Relaxed structures: MgRuAl

In MgRuAl, a fraction x of the Ru atoms was replaced by Mn. Every composition used one cell of 12 atoms with 4 of these sites, and the atoms and the lattice relaxed.

MgRuAl (Pmmm), spin-polarized, relaxed in PBEsol (our DFT code):
{"group": "Pmmm", "cell": {"a": 2.895, "b": 4.051, "c": 4.621}, "sites": [["Al", "1g", 0, 0.5, 0.5], ["Mg", "1a", 0, 0, 0], ["Ru", "1d", 0.5, 0, 0.5]]}

MgRuAl (Pmmm), spin-polarized, relaxed in N12 (VASP):
{"group": "Pmmm", "cell": {"a": 2.913, "b": 3.985, "c": 4.591}, "sites": [["Al", "1g", 0, 0.5, 0.5], ["Mg", "1a", 0, 0, 0], ["Ru", "1d", 0.5, 0, 0.5]]}

Mg2MnRuAl2 (Cmmm), spin-polarized, relaxed in PBEsol (our DFT code):
{"group": "Cmmm", "cell": {"a": 5.597, "b": 8.365, "c": 4.677}, "sites": [["Al", "4f", 0.25, 0.25, 0.5], ["Mg", "4g", 0.2444, 0.5, 0], ["Mn", "2d", 0, 0, 0.5], ["Ru", "2c", 0, 0.5, 0.5]]}

Mg2MnRuAl2 (Cmmm), spin-polarized, relaxed in N12 (VASP):
{"group": "Cmmm", "cell": {"a": 5.604, "b": 8.211, "c": 4.634}, "sites": [["Al", "4f", 0.25, 0.25, 0.5], ["Mg", "4g", 0.2449, 0.5, 0], ["Mn", "2d", 0, 0, 0.5], ["Ru", "2c", 0, 0.5, 0.5]]}

Mg2MnRuAl2 (Cmmm), spin-polarized, relaxed in r2SCAN (our DFT code):
{"group": "Cmmm", "cell": {"a": 5.611, "b": 8.539, "c": 4.733}, "sites": [["Al", "4f", 0.25, 0.25, 0.5], ["Mg", "4g", 0.2414, 0.5, 0], ["Mn", "2d", 0, 0, 0.5], ["Ru", "2c", 0, 0.5, 0.5]]}

Mg2MnRuAl2 (Cmmm), spin-polarized, relaxed in HSE06 (our DFT code) (doubtful):
{"group": "Cmmm", "cell": {"a": 5.604, "b": 8.642, "c": 4.788}, "sites": [["Al", "4f", 0.25, 0.25, 0.5], ["Mg", "4g", 0.2384, 0.5, 0], ["Mn", "2d", 0, 0, 0.5], ["Ru", "2c", 0, 0.5, 0.5]]}

Mg4Mn3RuAl4 (Immm), spin-polarized, relaxed in r2SCAN (our DFT code) (doubtful):
{"group": "Immm", "cell": {"a": 5.66, "b": 8.581, "c": 9.569}, "sites": [["Al", "8n", 0.2466, 0.2543, 0], ["Mg", "8m", 0.2455, 0.5, 0.2454], ["Mn", "2a", 0, 0, 0], ["Mn", "2b", 0, 0.5, 0.5], ["Mn", "2c", 0, 0, 0.5], ["Ru", "2d", 0, 0.5, 0]]}

MgMnAl (Pmmm), spin-polarized, relaxed in PBEsol (our DFT code):
{"group": "Pmmm", "cell": {"a": 2.812, "b": 4.144, "c": 4.668}, "sites": [["Al", "1g", 0, 0.5, 0.5], ["Mg", "1a", 0, 0, 0], ["Mn", "1d", 0.5, 0, 0.5]]}

MgMnAl (Pmmm), spin-polarized, relaxed in N12 (VASP):
{"group": "Pmmm", "cell": {"a": 2.806, "b": 4.017, "c": 4.612}, "sites": [["Al", "1g", 0, 0.5, 0.5], ["Mg", "1a", 0, 0, 0], ["Mn", "1d", 0.5, 0, 0.5]]}

MgMnAl (Pmmm), spin-polarized, relaxed in r2SCAN (our DFT code) (doubtful):
{"group": "Pmmm", "cell": {"a": 2.872, "b": 4.286, "c": 4.805}, "sites": [["Al", "1g", 0, 0.5, 0.5], ["Mg", "1a", 0, 0, 0], ["Mn", "1d", 0.5, 0, 0.5]]}

MgMnAl (Pmmm), spin-polarized, relaxed in HSE06 (our DFT code) (doubtful):
{"group": "Pmmm", "cell": {"a": 2.902, "b": 4.389, "c": 4.935}, "sites": [["Al", "1g", 0, 0.5, 0.5], ["Mg", "1a", 0, 0, 0], ["Mn", "1d", 0.5, 0, 0.5]]}
